Relaxed structures: Bi2CuO4

In Bi2CuO4, one O atom in 16 was replaced by Cl or Se. All runs used one cell of 28 atoms, in which the atoms and the lattice relaxed.

Cl substituting for O in Bi2CuO4 (P4/ncc), 1 in 16, spin-polarized, not the ground state, relaxed in r2SCAN:
28
Lattice="0.0831 0.1427 5.9169 8.2428 0.0612 0.1149 0.0615 9.1329 0.2014" pbc="T T T"
Cu 4.27 0.171 0.492
O 3.385 1.938 0.58
O 5.016 7.494 0.6
O 6.035 1.087 0.797
Cl 2.152 8.405 0.962
Bi 1.374 1.925 1.597
Bi 6.861 7.542 1.645
Bi 5.571 2.978 1.65
Bi 2.76 5.792 1.655
O 1.828 3.866 2.377
O 6.477 5.65 2.589
O 7.477 2.956 2.682
O 0.938 6.283 2.651
Cu 8.195 4.713 2.763
O 2.529 1.19 3.543
O 5.901 8.192 3.617
O 5.106 1.807 3.72
O 3.341 7.424 3.709
Cu 4.227 9.203 3.684
Bi 1.336 7.479 4.427
Bi 3.046 2.984 4.536
Bi 5.478 6.359 4.611
Bi 7.052 1.785 4.681
O 1.034 2.978 5.434
O 7.468 6.435 5.522
O 6.658 3.685 5.57
Cu 8.34 4.728 5.639
O 1.81 5.726 5.645

Cl substituting for O in Bi2CuO4 (P4/ncc), 1 in 16, spin-polarized, not the ground state, relaxed in PBEsol:
28
Lattice="0.0674 0.1189 5.9605 8.0815 0.0442 0.0963 0.0424 9.0119 0.1691" pbc="T T T"
Cu 4.169 0.149 0.486
O 3.374 1.925 0.605
O 4.819 7.336 0.583
O 5.951 1.009 0.799
Cl 2.031 8.325 0.887
Bi 5.423 2.928 1.645
Bi 2.773 5.782 1.637
Bi 6.708 7.436 1.623
Bi 1.33 1.901 1.65
O 1.846 3.833 2.463
O 6.281 5.513 2.558
O 0.847 6.246 2.557
O 7.365 2.87 2.706
Cu 8.038 4.633 2.751
O 2.42 1.107 3.593
O 3.286 7.248 3.593
O 5.813 8.087 3.635
Cu 4.118 9.056 3.649
O 4.957 1.784 3.716
Bi 1.256 7.345 4.413
Bi 2.974 2.939 4.567
Bi 5.334 6.219 4.584
Bi 6.928 1.727 4.711
O 0.942 2.875 5.486
O 7.342 6.356 5.515
O 6.456 3.638 5.586
Cu 0.083 4.589 5.557
O 1.814 5.596 5.606

Se substituting for O in Bi2CuO4 (P4/ncc), 1 in 16, spin-polarized, not the ground state, relaxed in r2SCAN:
28
Lattice="0.0362 0.1723 5.9559 8.2191 0.0859 0.0502 0.0862 9.117 0.2426" pbc="T T T"
Cu 4.232 0.212 0.505
O 3.375 1.98 0.609
O 5.068 7.553 0.599
O 5.956 1.108 0.757
Se 2.173 8.407 0.885
Bi 1.36 1.899 1.632
Bi 5.516 3.005 1.635
Bi 2.775 5.892 1.598
Bi 6.916 7.548 1.666
O 1.803 3.824 2.471
O 6.494 5.676 2.647
O 0.921 6.222 2.604
O 7.41 2.967 2.704
Cu 8.197 4.694 2.734
O 2.488 1.205 3.554
O 5.889 8.232 3.643
O 5.054 1.835 3.688
O 3.353 7.436 3.721
Cu 4.214 9.225 3.712
Bi 1.334 7.496 4.428
Bi 2.943 3.051 4.535
Bi 5.46 6.411 4.643
Bi 6.99 1.83 4.683
O 0.973 2.987 5.446
O 6.61 3.727 5.601
Cu 8.289 4.767 5.631
O 1.783 5.671 5.579
O 7.426 6.478 5.622

Se substituting for O in Bi2CuO4 (P4/ncc), 1 in 16, spin-polarized, not the ground state, relaxed in PBEsol:
28
Lattice="0.0394 0.1387 5.9935 8.0709 0.0715 0.0558 0.0703 9.0037 0.196" pbc="T T T"
Cu 4.149 0.192 0.511
O 3.366 1.96 0.641
O 4.883 7.395 0.586
O 5.898 1.035 0.777
Se 2.069 8.329 0.821
Bi 5.393 2.961 1.646
Bi 2.8 5.864 1.581
Bi 6.785 7.456 1.638
Bi 1.316 1.881 1.687
O 1.827 3.81 2.546
O 0.842 6.188 2.495
O 6.326 5.546 2.608
O 7.321 2.887 2.734
Cu 8.055 4.625 2.732
O 2.392 1.122 3.602
O 3.312 7.263 3.617
O 4.921 1.812 3.703
O 5.82 8.132 3.656
Cu 4.12 9.08 3.671
Bi 1.265 7.352 4.412
Bi 2.899 2.997 4.575
Bi 5.343 6.275 4.611
Bi 6.884 1.762 4.726
O 0.905 2.875 5.502
O 1.804 5.53 5.535
O 6.433 3.675 5.624
O 7.333 6.397 5.598
Cu 8.14 4.665 5.654
